Relaxed structures: CoPt2Al4

Biaxial strain was applied to CoPt2Al4 in the (0001) plane. Positive strain is tensile. Indices refer to the conventional cell of the ordered crystal (R-3m). The atoms and the rest of the lattice relaxed, so that the only stress is the imposed one.

CoPt2Al4 (R-3m), relaxed in vdW-DF3-opt1 (Quantum ESPRESSO):
{"group": "R-3m", "cell": {"a": 4.181, "c": 20.378}, "sites": [["Al", "6c", 0, 0, 0.1271], ["Al", "6c", 0, 0, 0.3772], ["Co", "3a", 0, 0, 0], ["Pt", "6c", 0, 0, 0.2519]]}

CoPt2Al4 (R-3m), relaxed in AM05 (VASP):
{"group": "R-3m", "cell": {"a": 4.162, "c": 20.251}, "sites": [["Al", "6c", 0, 0, 0.1273], ["Al", "6c", 0, 0, 0.3778], ["Co", "3a", 0, 0, 0], ["Pt", "6c", 0, 0, 0.2522]]}

CoPt2Al4 (R-3m), relaxed in HSE06 (our DFT code):
{"group": "R-3m", "cell": {"a": 4.162, "c": 20.297}, "sites": [["Al", "6c", 0, 0, 0.1278], ["Al", "6c", 0, 0, 0.3786], ["Co", "3a", 0, 0, 0], ["Pt", "6c", 0, 0, 0.2534]]}

CoPt2Al4 (R-3m), -1.2% biaxial strain in the (0001) plane, relaxed in r2SCAN (our DFT code):
{"group": "R-3m", "cell": {"a": 4.119, "c": 20.504}, "sites": [["Al", "6c", 0, 0, 0.1279], ["Al", "6c", 0, 0, 0.3766], ["Co", "3a", 0, 0, 0], ["Pt", "6c", 0, 0, 0.2519]]}

CoPt2Al4 (R-3m), -1.2% biaxial strain in the (0001) plane, relaxed in PBEsol (our DFT code):
{"group": "R-3m", "cell": {"a": 4.116, "c": 20.471}, "sites": [["Al", "6c", 0, 0, 0.1279], ["Al", "6c", 0, 0, 0.3767], ["Co", "3a", 0, 0, 0], ["Pt", "6c", 0, 0, 0.252]]}

CoPt2Al4 (R-3m), -1.2% biaxial strain in the (0001) plane, relaxed in AM05 (VASP):
{"group": "R-3m", "cell": {"a": 4.112, "c": 20.447}, "sites": [["Al", "6c", 0, 0, 0.1279], ["Al", "6c", 0, 0, 0.3768], ["Co", "3a", 0, 0, 0], ["Pt", "6c", 0, 0, 0.252]]}

CoPt2Al4 (R-3m), -1.2% biaxial strain in the (0001) plane, relaxed in HSE06 (our DFT code):
{"group": "R-3m", "cell": {"a": 4.112, "c": 20.489}, "sites": [["Al", "6c", 0, 0, 0.1283], ["Al", "6c", 0, 0, 0.3776], ["Co", "3a", 0, 0, 0], ["Pt", "6c", 0, 0, 0.2532]]}

CoPt2Al4 (R-3m), +1.2% biaxial strain in the (0001) plane, relaxed in r2SCAN (our DFT code):
{"group": "R-3m", "cell": {"a": 4.219, "c": 20.142}, "sites": [["Al", "6c", 0, 0, 0.1268], ["Al", "6c", 0, 0, 0.3785], ["Co", "3a", 0, 0, 0], ["Pt", "6c", 0, 0, 0.2524]]}

CoPt2Al4 (R-3m), +1.2% biaxial strain in the (0001) plane, relaxed in PBEsol (our DFT code):
{"group": "R-3m", "cell": {"a": 4.216, "c": 20.096}, "sites": [["Al", "6c", 0, 0, 0.1267], ["Al", "6c", 0, 0, 0.3786], ["Co", "3a", 0, 0, 0], ["Pt", "6c", 0, 0, 0.2524]]}

CoPt2Al4 (R-3m), +1.2% biaxial strain in the (0001) plane, relaxed in AM05 (VASP):
{"group": "R-3m", "cell": {"a": 4.212, "c": 20.079}, "sites": [["Al", "6c", 0, 0, 0.1268], ["Al", "6c", 0, 0, 0.3787], ["Co", "3a", 0, 0, 0], ["Pt", "6c", 0, 0, 0.2525]]}

CoPt2Al4 (R-3m), +1.2% biaxial strain in the (0001) plane, relaxed in HSE06 (our DFT code):
{"group": "R-3m", "cell": {"a": 4.212, "c": 20.113}, "sites": [["Al", "6c", 0, 0, 0.1273], ["Al", "6c", 0, 0, 0.3795], ["Co", "3a", 0, 0, 0], ["Pt", "6c", 0, 0, 0.2537]]}

CoPt2Al4 (R-3m), +2.4% biaxial strain in the (0001) plane, relaxed in r2SCAN (our DFT code):
{"group": "R-3m", "cell": {"a": 4.269, "c": 19.99}, "sites": [["Al", "6c", 0, 0, 0.1263], ["Al", "6c", 0, 0, 0.3792], ["Co", "3a", 0, 0, 0], ["Pt", "6c", 0, 0, 0.2526]]}

CoPt2Al4 (R-3m), +2.4% biaxial strain in the (0001) plane, relaxed in PBEsol (our DFT code):
{"group": "R-3m", "cell": {"a": 4.266, "c": 19.938}, "sites": [["Al", "6c", 0, 0, 0.1263], ["Al", "6c", 0, 0, 0.3795], ["Co", "3a", 0, 0, 0], ["Pt", "6c", 0, 0, 0.2526]]}

CoPt2Al4 (R-3m), +2.4% biaxial strain in the (0001) plane, relaxed in vdW-DF3-opt1 (Quantum ESPRESSO):
{"group": "R-3m", "cell": {"a": 4.282, "c": 20.036}, "sites": [["Al", "6c", 0, 0, 0.126], ["Al", "6c", 0, 0, 0.379], ["Co", "3a", 0, 0, 0], ["Pt", "6c", 0, 0, 0.2523]]}

CoPt2Al4 (R-3m), +2.4% biaxial strain in the (0001) plane, relaxed in AM05 (VASP):
{"group": "R-3m", "cell": {"a": 4.262, "c": 19.924}, "sites": [["Al", "6c", 0, 0, 0.1263], ["Al", "6c", 0, 0, 0.3795], ["Co", "3a", 0, 0, 0], ["Pt", "6c", 0, 0, 0.2527]]}

CoPt2Al4 (R-3m), +2.4% biaxial strain in the (0001) plane, relaxed in HSE06 (our DFT code):
{"group": "R-3m", "cell": {"a": 4.262, "c": 19.95}, "sites": [["Al", "6c", 0, 0, 0.1269], ["Al", "6c", 0, 0, 0.3804], ["Co", "3a", 0, 0, 0], ["Pt", "6c", 0, 0, 0.2538]]}

CoPt2Al4 (R-3m), +2.4% biaxial strain in the (0001) plane, other dimensions held, relaxed in r2SCAN (our DFT code):
{"group": "R-3m", "cell": {"a": 4.269, "c": 20.311}, "sites": [["Al", "6c", 0, 0, 0.1265], ["Al", "6c", 0, 0, 0.3781], ["Co", "3a", 0, 0, 0], ["Pt", "6c", 0, 0, 0.2524]]}

CoPt2Al4 (R-3m), +2.4% biaxial strain in the (0001) plane, other dimensions held, relaxed in PBEsol (our DFT code):
{"group": "R-3m", "cell": {"a": 4.266, "c": 20.271}, "sites": [["Al", "6c", 0, 0, 0.1265], ["Al", "6c", 0, 0, 0.3782], ["Co", "3a", 0, 0, 0], ["Pt", "6c", 0, 0, 0.2524]]}

CoPt2Al4 (R-3m), +2.4% biaxial strain in the (0001) plane, other dimensions held, relaxed in AM05 (VASP):
{"group": "R-3m", "cell": {"a": 4.262, "c": 20.251}, "sites": [["Al", "6c", 0, 0, 0.1265], ["Al", "6c", 0, 0, 0.3783], ["Co", "3a", 0, 0, 0], ["Pt", "6c", 0, 0, 0.2524]]}

CoPt2Al4 (R-3m), +2.4% biaxial strain in the (0001) plane, other dimensions held, relaxed in HSE06 (our DFT code):
{"group": "R-3m", "cell": {"a": 4.262, "c": 20.297}, "sites": [["Al", "6c", 0, 0, 0.1271], ["Al", "6c", 0, 0, 0.3792], ["Co", "3a", 0, 0, 0], ["Pt", "6c", 0, 0, 0.2537]]}
